Relaxed structures: ZrSiC2

Biaxial strain was applied to ZrSiC2 in the (0001) plane. Positive strain is tensile. Indices refer to the conventional cell of the ordered crystal (P3m1). The atoms and the rest of the lattice relaxed, so that the only stress is the imposed one.

ZrSiC2 (P3m1), -1% biaxial strain in the (0001) plane, relaxed in PBEsol (GPAW):
{"group": "P3m1", "cell": {"a": 3.272, "c": 22.365}, "sites": [["C", "1a", 0, 0, 0.4208], ["C", "1a", 0, 0, 0.8934], ["C", "1b", "1/3", "2/3", 0.1718], ["C", "1b", "1/3", "2/3", 0.5313], ["C", "1b", "1/3", "2/3", 0.7833], ["C", "1c", "2/3", "1/3", 0.0337], ["C", "1c", "2/3", "1/3", 0.2791], ["C", "1c", "2/3", "1/3", 0.6417], ["Si", "1a", 0, 0, 0.5054], ["Si", "1b", "1/3", "2/3", 0.2547], ["Si", "1b", "1/3", "2/3", 0.6173], ["Si", "1b", "1/3", "2/3", 0.8684], ["Zr", "1a", 0, 0, 0.9941], ["Zr", "1c", "2/3", "1/3", 0.1315], ["Zr", "1c", "2/3", "1/3", 0.3797], ["Zr", "1c", "2/3", "1/3", 0.7417]]}

ZrSiC2 (P3m1), +1% biaxial strain in the (0001) plane, relaxed in PBEsol (GPAW):
{"group": "P3m1", "cell": {"a": 3.338, "c": 22.091}, "sites": [["C", "1a", 0, 0, 0.4192], ["C", "1a", 0, 0, 0.894], ["C", "1b", "1/3", "2/3", 0.1707], ["C", "1b", "1/3", "2/3", 0.531], ["C", "1b", "1/3", "2/3", 0.7827], ["C", "1c", "2/3", "1/3", 0.0336], ["C", "1c", "2/3", "1/3", 0.2784], ["C", "1c", "2/3", "1/3", 0.6419], ["Si", "1a", 0, 0, 0.5048], ["Si", "1b", "1/3", "2/3", 0.2542], ["Si", "1b", "1/3", "2/3", 0.6178], ["Si", "1b", "1/3", "2/3", 0.8689], ["Zr", "1a", 0, 0, 0.9957], ["Zr", "1c", "2/3", "1/3", 0.1327], ["Zr", "1c", "2/3", "1/3", 0.3797], ["Zr", "1c", "2/3", "1/3", 0.7428]]}

ZrSiC2 (P3m1), +2% biaxial strain in the (0001) plane, relaxed in PBEsol (GPAW):
{"group": "P3m1", "cell": {"a": 3.371, "c": 21.949}, "sites": [["C", "1a", 0, 0, 0.4184], ["C", "1a", 0, 0, 0.8943], ["C", "1b", "1/3", "2/3", 0.1701], ["C", "1b", "1/3", "2/3", 0.5308], ["C", "1b", "1/3", "2/3", 0.7824], ["C", "1c", "2/3", "1/3", 0.0336], ["C", "1c", "2/3", "1/3", 0.278], ["C", "1c", "2/3", "1/3", 0.6421], ["Si", "1a", 0, 0, 0.5044], ["Si", "1b", "1/3", "2/3", 0.254], ["Si", "1b", "1/3", "2/3", 0.618], ["Si", "1b", "1/3", "2/3", 0.8691], ["Zr", "1a", 0, 0, 0.9965], ["Zr", "1c", "2/3", "1/3", 0.1333], ["Zr", "1c", "2/3", "1/3", 0.3797], ["Zr", "1c", "2/3", "1/3", 0.7433]]}

ZrSiC2 (P3m1), +2% biaxial strain in the (0001) plane, other dimensions held, relaxed in PBEsol (GPAW):
{"group": "P3m1", "cell": {"a": 3.371, "c": 22.23}, "sites": [["C", "1a", 0, 0, 0.4188], ["C", "1a", 0, 0, 0.8943], ["C", "1b", "1/3", "2/3", 0.1703], ["C", "1b", "1/3", "2/3", 0.5309], ["C", "1b", "1/3", "2/3", 0.7826], ["C", "1c", "2/3", "1/3", 0.0336], ["C", "1c", "2/3", "1/3", 0.2784], ["C", "1c", "2/3", "1/3", 0.6422], ["Si", "1a", 0, 0, 0.5044], ["Si", "1b", "1/3", "2/3", 0.2539], ["Si", "1b", "1/3", "2/3", 0.6177], ["Si", "1b", "1/3", "2/3", 0.8688], ["Zr", "1a", 0, 0, 0.9962], ["Zr", "1c", "2/3", "1/3", 0.1329], ["Zr", "1c", "2/3", "1/3", 0.3798], ["Zr", "1c", "2/3", "1/3", 0.7432]]}
